Relaxed structures: TaPtS2Se2

The amount of Cl in a sheet of TaPtS2Se2 was varied, by putting it in place of one Se atom (next to 2 Pt and 1 Ta) in cells of 48, 24 and 12 atoms. In each cell the atoms and the in-plane lattice relaxed.

A sheet of TaPtS2Se2, relaxed in PBEsol:
6
Lattice="5.925 0 0 0 3.4677 0 0 0 16.2634" pbc="T T F"
S 2.053 0 6.477
Se 4.975 1.734 6.771
Ta 2.616 1.734 8.082
Pt 0.227 0 8.165
Se 3.962 0 9.508
S 0.98 1.734 9.727

A sheet of TaPtS2Se2, relaxed in r2SCAN:
6
Lattice="6.0185 0 0 0 3.5167 0 0 0 16.2634" pbc="T T F"
S 2.075 0 6.513
Se 5.058 1.758 6.763
Ta 2.682 1.758 8.097
Pt 0.2 0 8.152
Se 4.031 0 9.508
S 1 1.758 9.697

A sheet of TaPtS2Se2, relaxed in HSE06:
6
Lattice="6.0197 0 0 0 3.4903 0 0 0 16.2634" pbc="T T F"
S 2.019 0 6.526
Se 5.057 1.745 6.77
Pt 0.181 0 8.143
Ta 2.702 1.745 8.107
Se 4.082 0 9.495
S 1.008 1.745 9.689

Cl substituting for Se (next to 2 Pt and 1 Ta) in a sheet of TaPtS2Se2, 6.25% Cl, relaxed in PBEsol:
48
Lattice="11.8383 6.9577 0 -11.8383 6.9577 0 0 0 16.2634" pbc="T T F"
Cl -7.359 8.697 6.206
S 1.8 3.497 6.37
S -10.038 6.94 6.37
S -3.863 6.934 6.512
S 2.04 6.892 6.537
S -3.863 10.46 6.512
S 2.04 10.503 6.537
S -3.898 3.5 6.565
S 7.94 6.937 6.565
Se -1.024 1.739 6.809
Se 5.102 5.146 6.832
Se -1.027 5.203 6.832
Se -6.736 5.291 6.832
Se -0.911 8.697 6.785
Se 4.971 8.697 6.819
Se -1.027 12.192 6.832
Ta 2.679 1.739 7.849
Ta 2.686 4.978 8.046
Ta -9.152 5.458 8.046
Ta -3.274 8.697 8.044
Pt -5.577 7.05 8.114
Ta 2.586 8.697 8.051
Ta 8.493 8.697 8.127
Pt -5.577 10.344 8.114
Pt -5.721 3.467 8.212
Pt 0.162 3.48 8.153
Ta -3.348 5.21 8.221
Ta 8.49 5.227 8.221
Pt -11.677 6.957 8.153
Pt 0.214 6.951 8.16
Pt 6.117 6.969 8.212
Pt 0.214 10.444 8.16
Se 4.105 3.382 9.392
Se -7.734 7.055 9.392
Se 3.916 6.92 9.477
Se -1.909 6.97 9.528
Se -1.909 10.424 9.528
Se 3.916 10.474 9.477
S 1.081 1.739 9.601
Se -1.927 3.473 9.556
Se 9.911 6.964 9.556
S 1.016 5.182 9.673
S -4.931 8.697 9.679
S 1 8.697 9.729
S 1.016 12.212 9.673
S 6.821 8.697 9.765
S -4.752 4.822 10.009
S 7.086 5.615 10.009

Cl substituting for Se (next to 2 Pt and 1 Ta) in a sheet of TaPtS2Se2, 12.5% Cl, relaxed in PBEsol:
24
Lattice="-5.897 7.0037 0 -5.897 -7.0037 0 0 0 16.2634" pbc="T T F"
Cl -7.412 1.751 6.181
S -4.048 -3.394 6.487
S -9.945 -0.108 6.487
S -3.845 -0.033 6.549
S -3.845 3.535 6.549
Se -6.835 -5.253 6.818
Se -6.786 -1.652 6.888
Se -6.786 5.154 6.888
Ta -9.18 1.751 7.839
Pt -5.575 0.081 8.144
Ta -3.305 1.751 8.059
Pt -5.575 3.421 8.144
Pt -5.722 -3.492 8.194
Ta -3.283 -1.824 8.19
Ta -9.18 -1.678 8.19
Pt -11.619 -0.01 8.194
Se -7.73 0.096 9.384
Se -7.73 3.406 9.384
S -4.838 -5.253 9.627
Se -7.834 -3.505 9.559
Se -1.937 0.003 9.559
S -4.955 1.751 9.695
S -4.728 -2.139 9.955
S -10.625 -1.363 9.955

Cl substituting for Se (next to 2 Pt and 1 Ta) in a sheet of TaPtS2Se2, 25% Cl, relaxed in PBEsol:
12
Lattice="5.8882 3.5034 0 -5.8882 3.5034 0 0 0 16.2634" pbc="T T F"
Cl -1.382 5.255 6.368
S -3.996 3.43 6.502
S 1.892 3.577 6.502
Se -0.839 1.752 6.94
Ta 2.611 1.752 7.929
Ta 2.604 5.255 8.082
Pt -5.562 3.536 8.309
Pt 0.326 3.47 8.309
Se 3.981 3.455 9.454
Se -1.907 3.552 9.454
S 0.979 5.255 9.757
S 1.293 1.752 9.853

Cl substituting for Se (next to 2 Pt and 1 Ta) in a sheet of TaPtS2Se2, 25% Cl, relaxed in r2SCAN:
12
Lattice="5.9582 3.5659 0 -5.9582 3.5659 0 0 0 16.2634" pbc="T T F"
Cl -1.379 5.349 6.396
S -4.01 3.517 6.539
S 1.948 3.615 6.539
Se -0.851 1.783 6.905
Ta 2.661 1.783 8.004
Ta 2.636 5.349 8.065
Pt 0.291 3.516 8.271
Pt -5.668 3.616 8.271
Se 4.034 3.541 9.457
Se -1.924 3.59 9.457
S 0.976 5.349 9.695
S 1.286 1.783 9.862

Cl substituting for Se (next to 2 Pt and 1 Ta) in a sheet of TaPtS2Se2, 25% Cl, relaxed in HSE06:
12
Lattice="5.9355 3.5554 0 -5.9355 3.5554 0 0 0 16.2634" pbc="T T F"
Cl -1.43 5.333 6.344
S -4.011 3.485 6.542
S 1.924 3.626 6.542
Se -0.827 1.778 6.94
Ta 2.639 1.778 7.964
Ta 2.636 5.333 8.082
Pt 0.299 3.51 8.293
Pt -5.637 3.6 8.293
Se 4.021 3.517 9.447
Se -1.914 3.593 9.447
S 0.984 5.333 9.71
S 1.317 1.778 9.856
